Relaxed structures: Mg2CdO3

Films of Mg2CdO3 with (100) faces were cut to different thicknesses. Each has the bulk's composition, and bare surfaces. The in-plane lattice was held at the bulk's, and all atoms relaxed.

Mg2CdO3 (C2/m), relaxed in PBEsol (VASP):
{"group": "C2/m", "cell": {"a": 13.592, "b": 3.096, "c": 6.262, "beta": 103.76}, "sites": [["Cd", "4i", 0.1667, 0.5, 0.3321], ["Mg", "2a", 0, 0, 0], ["Mg", "2c", 0, 0, 0.5], ["Mg", "4i", 0.1649, 0.5, 0.8376], ["O", "4i", 0.0054, 0.5, 0.7566], ["O", "4i", 0.1576, 0, 0.6045], ["O", "4i", 0.1665, 0, 0.0616]]}

The (100) surface of Mg2CdO3 (C2/m), 6.6 Å film, relaxed in PBEsol (VASP):
12
Lattice="3.0958 0 0 0 6.2618 0 0 0 17.4016" pbc="T T F"
Cd 0 3.182 6.423
Mg 0 0.051 6.63
O 1.548 1.482 6.561
O 1.548 4.881 6.561
O 0 0.051 8.66
Mg 1.548 1.616 8.701
O 0 3.181 8.742
Mg 1.548 4.747 8.701
O 1.548 1.75 10.841
Mg 0 3.182 10.771
O 1.548 4.613 10.841
Cd 0 0.051 10.979

The (100) surface of Mg2CdO3 (C2/m), 13.2 Å film, relaxed in PBEsol (VASP):
24
Lattice="3.0958 0 0 0 6.2618 0 0 0 24.0028" pbc="T T F"
Cd 0 3.18 6.422
Mg 0 0.055 6.626
O 1.548 1.484 6.553
O 1.548 4.88 6.561
O 0 0.06 8.646
Mg 1.548 1.647 8.704
Mg 1.548 4.72 8.689
O 0 3.168 8.755
O 1.548 4.599 10.781
Cd 0 0.074 10.904
O 1.548 1.772 10.891
Mg 0 3.169 10.875
Mg 1.548 1.679 13.127
O 0 3.076 13.112
Cd 1.548 4.774 13.099
O 0 0.25 13.221
O 1.548 1.68 15.247
Mg 0 0.128 15.314
Mg 0 3.201 15.299
O 1.548 4.788 15.357
O 0 3.364 17.45
Mg 1.548 4.793 17.377
O 0 6.23 17.442
Cd 1.548 1.669 17.581

The (100) surface of Mg2CdO3 (C2/m), 19.8 Å film, relaxed in PBEsol (VASP):
36
Lattice="3.0958 0 0 0 6.2618 0 0 0 30.6041" pbc="T T F"
Cd 0 3.176 6.42
Mg 0 0.053 6.624
O 1.548 1.481 6.551
O 1.548 4.877 6.559
O 0 0.057 8.644
Mg 1.548 1.644 8.703
Mg 1.548 4.717 8.687
O 0 3.165 8.754
O 1.548 4.598 10.78
Cd 0 0.071 10.902
O 1.548 1.769 10.89
Mg 0 3.168 10.874
Mg 1.548 1.682 13.124
O 0 3.078 13.104
Cd 1.548 4.771 13.1
O 0 0.247 13.221
O 1.548 1.69 15.231
Mg 0 0.101 15.302
Mg 0 3.232 15.302
O 1.548 4.774 15.373
O 0 6.218 17.383
Cd 1.548 1.693 17.504
O 0 3.386 17.5
Mg 1.548 4.782 17.48
Cd 0 0.131 19.702
Mg 0 3.296 19.73
O 1.548 4.695 19.714
O 1.548 1.867 19.824
O 0 3.299 21.85
Mg 1.548 1.747 21.917
Mg 1.548 4.82 21.901
O 0 0.145 21.96
Mg 0 0.15 23.98
O 1.548 1.587 24.045
O 1.548 4.983 24.053
Cd 0 3.288 24.184
